Crystal record: Ni5BiAs (Fd-3m)

The starting structure is that of Pd5SbAs (Fd-3m), with Pd replaced by Ni, and Sb replaced by Bi.

VASP relaxed the atoms and the lattice in PBE, with PBE PAW potentials (Ni_pv, As, Bi), a 520 eV cutoff, Gaussian smearing of 0.1 eV and 4×4×4 k-points along the computed cell's own vectors. The spins are collinear and spin–orbit coupling is left out, so no moment has an orbital part. An atom's moment is the part within a sphere round it, so the atoms' moments needn't add up to the cell's.

Computing times, on virtual CPUs of a shared Intel Xeon server
Method | k-points | Work | Runs | Total CPU time
PBE (VASP) | 4×4×4 | 1 cell of 28 atoms, relaxed | 2 | 88 min
A total includes any relaxation, mostly from another method's geometry, and further runs for band edges, spin states, other properties or references, whose cells and meshes can differ.

A machine-learned potential finds that the relaxed structure, once disturbed, distorts and gains about 53 meV per atom or more. The PBE formation energy is against the pure elements, each relaxed by the same method, and has no fitted corrections. In a test on known compounds, such values lay typically 0.05 eV per atom from measured enthalpies, and over 0.18 in one case of ten.

Property | Method and value
Net spin moment of the 28-atom cell | PBE gives 0.00 μB
Formation energy | PBE gives 0.048 eV/atom
Volume | PBE gives 13.91 Å³ per atom

In PBE the state given has no atom with a moment of 0.1 μB or more, and no gap or one of under 0.1 eV. Its spins started with sizes of 1.5 μB on Ni. The crystal was relaxed from a start with parallel spins. No antiparallel start was tried, and one might keep its moments. The relaxation kept the symmetry of the atoms and their starting spins. Any distortions of under 0.02 Å were then averaged out.

As the formation energy is positive, the crystal is unstable against its elements in this method.

The crystal is cubic, Fd-3m (No. 227, origin choice 1), with a = 11.593 Å. These and the sites are of the conventional cell, and the computed one has 28 atoms.

Element | Site | Position | Spin moment in PBE (μB)
Ni | 48f | 0, 0, 0.2247 | 0.00
Ni | 32e | 0.1126, 0.1126, 0.3874 | 0.00
As | 16c | 0.1250, 0.1250, 0.1250 | 0.00
Bi | 16d | 0.1250, 0.1250, 0.6250 | 0.00